Relaxed structures: Ta5As2P3

One point defect at a time was put into Ta5As2P3: P vacancy (site 2 of 2); P-on-As antisite; Ta vacancy (site 3 of 3). The perfect cell has 30 atoms. Its lattice was held, and the atoms relaxed.

A neutral P vacancy (site 2 of 2) in Ta5As2P3 (P-6m2), 30-atom cell, relaxed in r2SCAN:
{"group": "P-62m", "cell": {"a": 5.804, "c": 16.86}, "sites": [["As", "2e", 0, 0, 0.3013], ["As", "4h", "1/3", "2/3", 0.3005], ["P", "2d", "1/3", "2/3", 0.5], ["P", "2e", 0, 0, 0.0979], ["P", "4h", "1/3", "2/3", 0.0985], ["Ta", "3f", 0, 0.6663, 0], ["Ta", "6i", 0, 0.6651, 0.4039], ["Ta", "6i", 0, 0.6675, 0.1948]]}

A neutral P vacancy (site 2 of 2) in Ta5As2P3 (P-6m2), 30-atom cell, relaxed in PBEsol:
{"group": "P-62m", "cell": {"a": 5.742, "c": 16.878}, "sites": [["As", "2e", 0, 0, 0.3007], ["As", "4h", "1/3", "2/3", 0.3009], ["P", "2d", "1/3", "2/3", 0.5], ["P", "2e", 0, 0, 0.0978], ["P", "4h", "1/3", "2/3", 0.0984], ["Ta", "3f", 0, 0.3338, 0], ["Ta", "6i", 0, 0.3325, 0.4044], ["Ta", "6i", 0, 0.3327, 0.1948]]}

A neutral P-on-As antisite in Ta5As2P3 (P-6m2), 30-atom cell, relaxed in r2SCAN:
{"group": "P31m", "cell": {"a": 5.804, "c": 16.86}, "sites": [["As", "1a", 0, 0, 0.2993], ["As", "2b", "1/3", "2/3", 0.2992], ["As", "2b", "1/3", "2/3", 0.7012], ["P", "1a", 0, 0, 0.0973], ["P", "1a", 0, 0, 0.5003], ["P", "1a", 0, 0, 0.7012], ["P", "1a", 0, 0, 0.9019], ["P", "2b", "1/3", "2/3", 0.0973], ["P", "2b", "1/3", "2/3", 0.5016], ["P", "2b", "1/3", "2/3", 0.9006], ["Ta", "3c", 0, 0.6662, 0.4043], ["Ta", "3c", 0, 0.6662, 0.9992], ["Ta", "3c", 0, 0.6667, 0.1941], ["Ta", "3c", 0, 0.6723, 0.8038], ["Ta", "3c", 0, 0.6724, 0.5986]]}

A neutral P-on-As antisite in Ta5As2P3 (P-6m2), 30-atom cell, relaxed in PBEsol:
{"group": "P31m", "cell": {"a": 5.742, "c": 16.878}, "sites": [["As", "1a", 0, 0, 0.7008], ["As", "2b", "1/3", "2/3", 0.2987], ["As", "2b", "1/3", "2/3", 0.7009], ["P", "1a", 0, 0, 0.0979], ["P", "1a", 0, 0, 0.2987], ["P", "1a", 0, 0, 0.4996], ["P", "1a", 0, 0, 0.9029], ["P", "2b", "1/3", "2/3", 0.0993], ["P", "2b", "1/3", "2/3", 0.4983], ["P", "2b", "1/3", "2/3", 0.9028], ["Ta", "3c", 0, 0.3277, 0.4014], ["Ta", "3c", 0, 0.3278, 0.1961], ["Ta", "3c", 0, 0.3333, 0.806], ["Ta", "3c", 0, 0.3339, 0.0009], ["Ta", "3c", 0, 0.3339, 0.5957]]}

A neutral Ta vacancy (site 3 of 3) in Ta5As2P3 (P-6m2), 30-atom cell, relaxed in r2SCAN:
{"group": "P31m", "cell": {"a": 5.804, "c": 16.86}, "sites": [["As", "3c", 0, 0.3256, 0.7002], ["As", "3c", 0, 0.3326, 0.2994], ["P", "3c", 0, 0.3334, 0.0979], ["P", "3c", 0, 0.3338, 0.4996], ["P", "3c", 0, 0.334, 0.9018], ["Ta", "1a", 0, 0, 0.1947], ["Ta", "1a", 0, 0, 0.4064], ["Ta", "1a", 0, 0, 0.8056], ["Ta", "1a", 0, 0, 0.9996], ["Ta", "2b", "1/3", "2/3", 0.1951], ["Ta", "2b", "1/3", "2/3", 0.4058], ["Ta", "2b", "1/3", "2/3", 0.5968], ["Ta", "2b", "1/3", "2/3", 0.8029], ["Ta", "2b", "1/3", "2/3", 0.9995]]}

A neutral Ta vacancy (site 3 of 3) in Ta5As2P3 (P-6m2), 30-atom cell, relaxed in PBEsol:
{"group": "P31m", "cell": {"a": 5.742, "c": 16.878}, "sites": [["As", "3c", 0, 0.6661, 0.7004], ["As", "3c", 0, 0.6793, 0.3008], ["P", "3c", 0, 0.6646, 0.0982], ["P", "3c", 0, 0.667, 0.9022], ["P", "3c", 0, 0.6711, 0.4996], ["Ta", "1a", 0, 0, 0.0005], ["Ta", "1a", 0, 0, 0.1933], ["Ta", "1a", 0, 0, 0.5947], ["Ta", "1a", 0, 0, 0.8051], ["Ta", "2b", "1/3", "2/3", 0.0002], ["Ta", "2b", "1/3", "2/3", 0.1974], ["Ta", "2b", "1/3", "2/3", 0.4035], ["Ta", "2b", "1/3", "2/3", 0.5935], ["Ta", "2b", "1/3", "2/3", 0.8051]]}
